Computed properties of SbSe3 (P4/mmm)

SbSe3 was modelled from AuTe3 (P4/mmm) by replacing Te by Se, then replacing Au by Ag, then replacing Ag by Sb.

The geometry is from PBEsol (VASP, 500 eV cutoff) under symmetry constraints. Values from the machine-learned potential PET-OMAD-S and r2SCAN (VASP) follow a separate relaxation.

Computing times, on virtual CPUs of a shared server
Method | k-points | One run
PBEsol (VASP) | 12×12×3 | 27 s on 1 CPU
r2SCAN (VASP) | 12×12×3 | 90 s on 1 CPU
PET-OMAD-S | n/a | under 1 s on 1 CPU
One run is the wall time to compute the 4-atom cell from scratch, at fixed geometry with those k-points, plus any analysis of its bands, orbitals and charges, which differs between methods.

The density of states is a broadened average over interpolated bands, and can be 20% or more from the value at the Fermi level itself. PBEsol: This metal's shear constants change too much with the k-mesh or smearing to give. The Fermi velocity is from interpolated bands, which at times puts it 10 to 20% too low.

The crystal is tetragonal, P4/mmm (No. 123), with a = 2.889 Å, c = 11.310 Å. Its sites are Se 2g (0, 0, 0.2529), 1b (0, 0, 1/2); Sb 1a (0, 0, 0).

Formation energy (eV/atom): PBEsol gives 0.102, PET-OMAD-S gives 0.092
Volume per atom (Å³): PBEsol gives 23.59, PET-OMAD-S gives 23.48, r2SCAN gives 24.26
Bulk modulus (GPa): PBEsol gives 75, PET-OMAD-S gives 75
Density of states at E_F (states/eV per atom): PBEsol gives 0.56, r2SCAN gives 0.55
Highest phonon at Γ (cm⁻¹): PBEsol gives 119, PET-OMAD-S gives 112
Mean Fermi velocity (10⁵ m/s): PBEsol gives 10.6, r2SCAN gives 10.8

It has no band gap in PBEsol, and the states at the Fermi level are mainly Se p. Local-orbital PBE in the program SIESTA disagrees on the bulk modulus, giving 55 GPa.

At 0 K, PBEsol finds no imaginary vibration at the zone centre, though PET-OMAD-S finds it unstable, with imaginary vibration in a supercell of 64 atoms (down to 68i cm⁻¹). In PBEsol it is unstable against its elements.